Relaxed structures: MnFe9Co2

One point defect at a time was put into MnFe9Co2: Fe vacancy (site 1 of 4); Fe vacancy (site 4 of 4); Mn-on-Fe antisite (site 4 of 4). The perfect cell has 24 atoms. Its lattice was held, and the atoms relaxed.

A neutral Fe vacancy (site 1 of 4) in MnFe9Co2 (P4/mmm), 24-atom cell, spin-polarized, relaxed in r2SCAN:
{"group": "I4mm", "cell": {"a": 5.715, "c": 17.334}, "sites": [["Co", "4b", 0, 0.5, 0.0814], ["Co", "4b", 0, 0.5, 0.4188], ["Fe", "2a", 0, 0, 0.2544], ["Fe", "2a", 0, 0, 0.4221], ["Fe", "2a", 0, 0, 0.5826], ["Fe", "2a", 0, 0, 0.7482], ["Fe", "2a", 0, 0, 0.9166], ["Fe", "8c", 0.237, 0.237, 0.1574], ["Fe", "8c", 0.2407, 0.2407, 0.0025], ["Fe", "8c", 0.2494, 0.2494, 0.3391], ["Mn", "4b", 0, 0.5, 0.2479]]}

A neutral Fe vacancy (site 1 of 4) in MnFe9Co2 (P4/mmm), 24-atom cell, spin-polarized, relaxed in PBEsol:
{"group": "I4mm", "cell": {"a": 5.583, "c": 16.744}, "sites": [["Co", "4b", 0, 0.5, 0.0839], ["Co", "4b", 0, 0.5, 0.4173], ["Fe", "2a", 0, 0, 0.2508], ["Fe", "2a", 0, 0, 0.4178], ["Fe", "2a", 0, 0, 0.5838], ["Fe", "2a", 0, 0, 0.7482], ["Fe", "2a", 0, 0, 0.9143], ["Fe", "8c", 0.2435, 0.2435, 0.1655], ["Fe", "8c", 0.2435, 0.2435, 0.0023], ["Fe", "8c", 0.2499, 0.2499, 0.3323], ["Mn", "4b", 0, 0.5, 0.2492]]}

A neutral Fe vacancy (site 4 of 4) in MnFe9Co2 (P4/mmm), 24-atom cell, spin-polarized, relaxed in r2SCAN:
{"group": "I4/mmm", "cell": {"a": 5.715, "c": 17.334}, "sites": [["Co", "8g", 0, 0.5, 0.1668], ["Fe", "2a", 0, 0, 0], ["Fe", "4e", 0, 0, 0.1648], ["Fe", "4e", 0, 0, 0.3265], ["Fe", "8f", 0.25, 0.25, 0.25], ["Fe", "16m", 0.2368, 0.2368, 0.4135], ["Mn", "4c", 0, 0.5, 0]]}

A neutral Fe vacancy (site 4 of 4) in MnFe9Co2 (P4/mmm), 24-atom cell, spin-polarized, relaxed in PBEsol:
{"group": "I4/mmm", "cell": {"a": 5.583, "c": 16.744}, "sites": [["Co", "8g", 0, 0.5, 0.1653], ["Fe", "2a", 0, 0, 0], ["Fe", "4e", 0, 0, 0.1641], ["Fe", "4e", 0, 0, 0.333], ["Fe", "8f", 0.25, 0.25, 0.25], ["Fe", "16m", 0.2436, 0.2436, 0.4198], ["Mn", "4c", 0, 0.5, 0]]}

A neutral Mn-on-Fe antisite (site 4 of 4) in MnFe9Co2 (P4/mmm), 24-atom cell, spin-polarized, relaxed in r2SCAN:
{"group": "I4/mmm", "cell": {"a": 5.715, "c": 17.334}, "sites": [["Co", "8g", 0, 0.5, 0.168], ["Fe", "2a", 0, 0, 0], ["Fe", "4e", 0, 0, 0.1702], ["Fe", "4e", 0, 0, 0.3327], ["Fe", "8f", 0.25, 0.25, 0.25], ["Fe", "16m", 0.247, 0.247, 0.0899], ["Mn", "2b", 0, 0, 0.5], ["Mn", "4c", 0, 0.5, 0]]}

A neutral Mn-on-Fe antisite (site 4 of 4) in MnFe9Co2 (P4/mmm), 24-atom cell, spin-polarized, relaxed in PBEsol:
{"group": "I4/mmm", "cell": {"a": 5.583, "c": 16.744}, "sites": [["Co", "8g", 0, 0.5, 0.1664], ["Fe", "2a", 0, 0, 0], ["Fe", "4e", 0, 0, 0.1662], ["Fe", "4e", 0, 0, 0.334], ["Fe", "8f", 0.25, 0.25, 0.25], ["Fe", "16m", 0.2499, 0.2499, 0.0825], ["Mn", "2b", 0, 0, 0.5], ["Mn", "4c", 0, 0.5, 0]]}
